Relaxed structures: MgSbSe3

Sheets with different numbers of (0001) layers were taken from layered MgSbSe3, stacked as in the bulk. Indices refer to the conventional cell of the ordered crystal (R-3). Each sheet stands free in vacuum, and its atoms and in-plane lattice relaxed.

A sheet of MgSbSe3 (R-3), 1 layer, relaxed in PBE+D3(BJ):
10
Lattice="6.6468 0 0 -3.3234 5.7563 0 0 0 16.594" pbc="T T F"
Se 4.559 0.222 6.482
Se 1.236 1.697 6.482
Se 4.175 3.837 6.482
Sb 0 3.838 6.918
Mg 0 0 8.297
Mg 3.323 1.919 8.297
Sb 0 3.838 9.676
Se 2.088 0.222 10.112
Se 5.411 1.697 10.112
Se 2.472 3.838 10.112

A sheet of MgSbSe3 (R-3), 2 layers, relaxed in PBE+D3(BJ):
20
Lattice="6.6471 0 0 -3.3235 5.7565 0 0 0 23.3361" pbc="T T F"
Se 4.539 0.223 6.47
Se 1.247 1.714 6.47
Se 4.185 3.82 6.47
Sb 0 3.838 6.953
Mg 0 0 8.235
Mg 3.324 1.919 8.283
Sb 0 3.838 9.714
Se 2.059 0.22 10.082
Se 5.427 1.673 10.082
Se 2.485 3.864 10.082
Se 1.22 2.165 13.254
Se -2.059 3.618 13.254
Se 0.839 5.731 13.254
Sb 0 0 13.622
Mg 3.324 1.919 15.053
Mg 0 3.838 15.101
Sb 0 0 16.384
Se 2.462 0.018 16.866
Se 5.4 2.123 16.866
Se 2.108 3.615 16.866

A sheet of MgSbSe3 (R-3), 3 layers, relaxed in PBE+D3(BJ):
30
Lattice="6.6471 0 0 -3.3235 5.7565 0 0 0 30.0782" pbc="T T F"
Se 4.542 0.221 6.477
Se 1.244 1.712 6.477
Se 4.184 3.823 6.477
Sb 0 3.838 6.956
Mg 0 0 8.247
Mg 3.324 1.919 8.286
Sb 0 3.838 9.718
Se 2.063 0.222 10.089
Se 5.423 1.675 10.089
Se 2.485 3.859 10.089
Se 1.205 2.164 13.242
Se -2.052 3.631 13.242
Se 0.847 5.718 13.242
Sb 0 0 13.657
Mg 3.324 1.919 14.997
Mg 0 3.838 15.081
Sb 0 0 16.421
Se 2.476 0.038 16.836
Se 5.376 2.126 16.836
Se 2.118 3.593 16.836
Se 0.839 1.898 19.99
Se -2.1 4.081 19.99
Se 1.261 5.534 19.99
Sb 3.324 1.919 20.36
Mg 0 0 21.831
Mg 0 3.838 21.792
Sb 3.324 1.919 23.122
Se -0.861 1.934 23.601
Se 2.079 4.044 23.601
Se -1.219 5.535 23.601
